Relaxed structures: Ga2Te3

One point defect at a time was put into Ga2Te3: Ga vacancy; Te vacancy (2-fold site). The perfect cell has 35 atoms. Its lattice was held, and the atoms relaxed.

Ga2Te3 (Cm), relaxed in PBEsol:
{"group": "Cm", "cell": {"a": 7.247, "b": 12.438, "c": 4.145, "beta": 124.89}, "sites": [["Ga", "4b", 0.0005, 0.1614, 0.9996], ["Te", "2a", 0.2688, 0, 0.2728], ["Te", "4b", 0.2165, 0.3473, 0.2154]]}

Ga2Te3 (Cm), relaxed in r2SCAN:
{"group": "Cm", "cell": {"a": 7.399, "b": 12.642, "c": 4.187, "beta": 124.46}, "sites": [["Ga", "4b", 0.4999, 0.3384, 0.9998], ["Te", "2a", 0.2529, 0, 0.2534], ["Te", "4b", 0.225, 0.3414, 0.2249]]}

A neutral Ga vacancy in Ga2Te3 (Cm), 35-atom cell, relaxed in PBEsol:
34
Lattice="-8.2906 0 -5.9448 -2.0726 6.2188 8.9172 2.0726 6.2188 -8.9172" pbc="T T T"
Te -2.299 6.201 -10.584
Te -6.253 6.224 -10.498
Ga -6.271 4.146 -8.966
Ga -6.23 8.332 -8.938
Te -4.146 4.315 -7.295
Te 0.014 4.481 -7.327
Te -4.131 8.11 -7.264
Ga -8.233 10.402 -6.01
Ga -4.097 2.142 -5.797
Ga -3.98 10.284 -5.757
Te -6.209 6.178 -4.562
Te -1.929 6.258 -4.538
Te -6.23 1.923 -4.294
Te -6.195 10.531 -4.287
Te -1.882 10.47 -4.28
Te -2.053 1.995 -4.133
Ga -6.197 8.229 -3.018
Ga -6.295 4.194 -2.899
Ga -2.092 4.302 -2.888
Ga -2.109 8.302 -2.95
Te -8.526 4.163 -1.58
Te -8.376 8.1 -1.461
Te -4.194 4.266 -1.28
Te 0.03 4.263 -1.267
Te -4.191 8.063 -1.281
Te -0.01 8.069 -1.279
Ga -4.147 10.413 -0.074
Ga -4.059 1.931 0.01
Ga -0.047 1.894 -0.044
Te -9.744 6.168 1.331
Te -2.026 2.131 1.614
Te -5.753 6.231 1.563
Te -2.899 6.136 1.698
Ga -2.254 8.379 2.894

A neutral Ga vacancy in Ga2Te3 (Cm), 35-atom cell, relaxed in r2SCAN:
34
Lattice="-8.3734 0 -6.1007 -2.0934 6.3209 9.1511 2.0934 6.3209 -9.1511" pbc="T T T"
Te -2.329 6.301 -10.769
Te -6.293 6.334 -10.671
Ga -6.343 4.206 -9.208
Ga -6.24 8.48 -9.149
Te -4.2 4.302 -7.555
Te -4.133 8.294 -7.475
Ga -8.332 10.565 -6.171
Ga -4.141 2.179 -5.978
Ga -3.998 10.436 -5.911
Te -6.33 6.262 -4.595
Te -1.942 6.363 -4.561
Te -6.281 2.003 -4.472
Te -6.26 10.631 -4.475
Te -2.086 2.118 -4.318
Te -1.983 10.62 -4.333
Ga -6.276 8.359 -3.117
Ga -6.336 4.236 -2.97
Ga -2.099 4.371 -2.953
Ga -2.12 8.438 -3.018
Te -8.491 4.209 -1.55
Te -8.465 8.302 -1.545
Te -4.212 4.265 -1.368
Te 0.036 4.263 -1.357
Te -4.25 8.251 -1.379
Te 0.008 8.276 -1.365
Ga -4.202 10.562 -0.09
Ga -0.073 1.938 -0.02
Ga -4.074 1.965 0.019
Te -10.04 6.281 1.446
Te -2.054 2.221 1.612
Te -2.104 10.782 1.571
Te -5.724 6.327 1.672
Te -2.89 6.287 1.758
Ga -2.277 8.524 2.974

A neutral Te vacancy (2-fold site) in Ga2Te3 (Cm), 35-atom cell, relaxed in PBEsol:
34
Lattice="-8.2906 0 -5.9448 -2.0726 6.2188 8.9172 2.0726 6.2188 -8.9172" pbc="T T T"
Te -1.734 6.219 -10.48
Te -6.167 6.219 -10.39
Ga -6.264 4.145 -8.861
Ga -6.264 8.292 -8.861
Te -4.157 4.314 -7.226
Te -0.018 4.366 -7.209
Te -4.157 8.124 -7.226
Te -0.018 8.071 -7.209
Ga -4.172 1.991 -5.954
Ga -4.172 10.447 -5.954
Ga -8.275 1.319 -5.932
Ga -8.275 11.118 -5.932
Te -6.26 6.219 -4.647
Te -1.891 6.219 -4.419
Te -2.046 1.895 -4.35
Te -2.046 10.543 -4.35
Te -6.189 1.844 -4.218
Te -6.189 10.594 -4.218
Ga -6.24 4.209 -3.052
Ga -6.24 8.228 -3.052
Ga -2.058 4.138 -2.922
Ga -2.058 8.3 -2.922
Te -8.283 4.328 -1.345
Te -4.181 4.298 -1.321
Te -8.283 8.109 -1.345
Te -4.181 8.139 -1.321
Te -0.015 3.759 -1.218
Te -0.015 8.678 -1.218
Ga -4.141 2.009 0.012
Ga -4.141 10.428 0.012
Te -2.145 6.219 1.286
Te -6.604 6.219 1.37
Ga -2.03 4.208 2.883
Ga -2.03 8.23 2.883

A neutral Te vacancy (2-fold site) in Ga2Te3 (Cm), 35-atom cell, relaxed in r2SCAN:
34
Lattice="-8.3734 0 -6.1007 -2.0934 6.3209 9.1511 2.0934 6.3209 -9.1511" pbc="T T T"
Te -1.81 6.321 -10.67
Te -6.25 6.321 -10.557
Ga -6.327 4.203 -9.092
Ga -6.327 8.439 -9.092
Te -4.201 4.307 -7.468
Te -4.201 8.334 -7.468
Ga -4.206 2.024 -6.11
Ga -4.206 10.617 -6.11
Ga -8.365 1.345 -6.048
Ga -8.365 11.297 -6.048
Te -6.286 6.321 -4.664
Te -2.069 1.993 -4.508
Te -2.069 10.648 -4.508
Te -6.245 1.939 -4.386
Te -1.944 6.321 -4.433
Te -6.245 10.703 -4.386
Ga -6.298 4.272 -3.12
Ga -6.298 8.37 -3.12
Ga -2.072 4.195 -2.994
Ga -2.072 8.446 -2.994
Te -8.365 4.329 -1.431
Te -4.214 4.29 -1.4
Te -8.365 8.313 -1.431
Te -4.214 8.352 -1.4
Te -0.011 3.755 -1.317
Te -0.011 8.886 -1.317
Ga -4.185 2.042 0.016
Ga -4.185 10.6 0.016
Te -2.162 6.321 1.42
Te -6.616 6.321 1.487
Te -2.12 1.945 1.707
Te -2.12 10.697 1.707
Ga -2.053 4.274 2.968
Ga -2.053 8.368 2.968
